Orthorhombic VCoAs from first principles

The starting structure is Materials Project mp-1207799.

VASP relaxed the atoms and the lattice in PBE, with PBE PAW potentials (V_pv, Co, As), a 520 eV cutoff, Gaussian smearing of 0.1 eV and 5×7×4 k-points along the computed cell's own vectors. The spins are collinear and spin–orbit coupling is left out, so no moment has an orbital part. An atom's moment is the part within a sphere round it, so the atoms' moments needn't add up to the cell's. In a test, such moments on V to Ni lay typically 0.2 to 0.4 μB from measured ordered moments. In a test, a search of spin orders like the one below ended with antiparallel spins for three in four known antiferromagnets, and with parallel ones for seven in eight ferromagnets.

Computing times, on virtual CPUs of a shared Intel Xeon server
Method | k-points | Work | Runs | Total CPU time
PBE (VASP) | 5×7×4 | 1 cell of 12 atoms, relaxed | 7 | 3 h
A total includes any relaxation, mostly from another method's geometry, and further runs for band edges, spin states, other properties or references, whose cells and meshes can differ.

The PBE formation energy is against the pure elements, each relaxed by the same method, and has no fitted corrections. In a test on known compounds, such values lay typically 0.05 eV per atom from measured enthalpies, and over 0.18 in one case of ten. It doesn't show whether the crystal is stable against other compounds.

Net spin moment of the 12-atom cell: PBE gives 0.00 μB
Formation energy: PBE gives −0.429 eV/atom
Volume: PBE gives 12.93 Å³ per atom

In PBE the state given has antiparallel spins that cancel, and no gap or one of under 0.1 eV. Its spins started with sizes of 2.5 μB on V. The crystal was first relaxed from a start with parallel spins, and two other patterns of signs were then tried at that geometry. The lower lay 12 meV per atom of V below the first state, so it was relaxed in its turn and is the one given. The first had parallel spins, with a net moment of 3.56 μB for this cell. An order that wasn't tried may lie lower. The relaxation kept the symmetry of the atoms and their starting spins. Any distortions of under 0.02 Å were then averaged out.

The crystal is orthorhombic (Pnma). Its 12-atom cell in JSON:
{"lattice_angstrom": [[6.0235, 0.0, 0.0], [0.0, 3.7272, 0.0], [0.0, 0.0, 6.9119]], "species": ["V", "V", "V", "V", "Co", "Co", "Co", "Co", "As", "As", "As", "As"], "fractional": [[0.0276, 0.75, 0.3223], [0.9724, 0.25, 0.6777], [0.4724, 0.25, 0.8223], [0.5276, 0.75, 0.1777], [0.1419, 0.75, 0.9411], [0.8581, 0.25, 0.0589], [0.3581, 0.25, 0.4411], [0.6419, 0.75, 0.5589], [0.2607, 0.75, 0.6239], [0.7393, 0.25, 0.3761], [0.2393, 0.25, 0.1239], [0.7607, 0.75, 0.8761]]}

Spin moments in μB, in the same order of atoms:
PBE: 1.11 −1.11 1.11 −1.11 −0.05 0.05 −0.05 0.05 0.00 0.00 0.00 0.00